Relaxed structures: SnGe7

In SnGe7, one Sn atom in 4 was replaced by Ga, As or Sb. All runs used one cell of 32 atoms, in which the atoms and the lattice relaxed.

SnGe7 (Pmm2), relaxed in PBE (GPAW):
{"group": "Pmm2", "cell": {"a": 4.151, "b": 8.314, "c": 5.884}, "sites": [["Ge", "1a", 0, 0, 0.2236], ["Ge", "1b", 0, 0.5, 0.2584], ["Ge", "1d", 0.5, 0.5, 0.5018], ["Ge", "2g", 0, 0.2575, 0.0002], ["Ge", "2h", 0.5, 0.2621, 0.7581], ["Sn", "1c", 0.5, 0, 0.4993]]}

Ga substituting for Sn in SnGe7 (Pmm2), 1 in 4, relaxed in PBE (GPAW):
{"group": "Fmm2", "cell": {"a": 16.495, "b": 16.553, "c": 11.733}, "sites": [["Ga", "4a", 0, 0, 0.3736], ["Ge", "8b", 0.25, 0.25, 0.3742], ["Ge", "8c", 0, 0.1243, 0.2527], ["Ge", "8c", 0, 0.132, 0.7454], ["Ge", "8c", 0, 0.2481, 0.3732], ["Ge", "8d", 0.1173, 0, 0.5071], ["Ge", "8d", 0.1256, 0, 0.0143], ["Ge", "16e", 0.1234, 0.1287, 0.1267], ["Ge", "16e", 0.1245, 0.2499, 0.9962], ["Ge", "16e", 0.1248, 0.1272, 0.6231], ["Ge", "16e", 0.25, 0.1305, 0.7453], ["Sn", "4a", 0, 0, 0.8745], ["Sn", "8d", 0.2479, 0, 0.3765]]}

As substituting for Sn in SnGe7 (Pmm2), 1 in 4, relaxed in PBE (GPAW):
{"group": "Fmm2", "cell": {"a": 16.572, "b": 16.615, "c": 11.754}, "sites": [["As", "4a", 0, 0, 0.3761], ["Ge", "8b", 0.25, 0.25, 0.3739], ["Ge", "8c", 0, 0.1275, 0.2501], ["Ge", "8c", 0, 0.1326, 0.7464], ["Ge", "8c", 0, 0.2486, 0.3764], ["Ge", "8d", 0.1207, 0, 0.5085], ["Ge", "8d", 0.1263, 0, 0.0127], ["Ge", "16e", 0.1231, 0.1291, 0.6232], ["Ge", "16e", 0.1248, 0.2491, 0.997], ["Ge", "16e", 0.1254, 0.1271, 0.1266], ["Ge", "16e", 0.2489, 0.1308, 0.7447], ["Sn", "4a", 0, 0, 0.8753], ["Sn", "8d", 0.2485, 0, 0.3734]]}

Sb substituting for Sn in SnGe7 (Pmm2), 1 in 4, relaxed in PBE (GPAW):
{"group": "Fmm2", "cell": {"a": 16.652, "b": 16.701, "c": 11.799}, "sites": [["Ge", "8b", 0.25, 0.25, 0.374], ["Ge", "8c", 0, 0.1315, 0.7465], ["Ge", "8c", 0, 0.1333, 0.244], ["Ge", "8c", 0, 0.2497, 0.8761], ["Ge", "8d", 0.1254, 0, 0.0128], ["Ge", "8d", 0.1268, 0, 0.5149], ["Ge", "16e", 0.1242, 0.1299, 0.6251], ["Ge", "16e", 0.1252, 0.2496, 0.9962], ["Ge", "16e", 0.1261, 0.1281, 0.1245], ["Ge", "16e", 0.2495, 0.1313, 0.7456], ["Sb", "4a", 0, 0, 0.3755], ["Sn", "4a", 0, 0, 0.8755], ["Sn", "8d", 0.2497, 0, 0.8735]]}
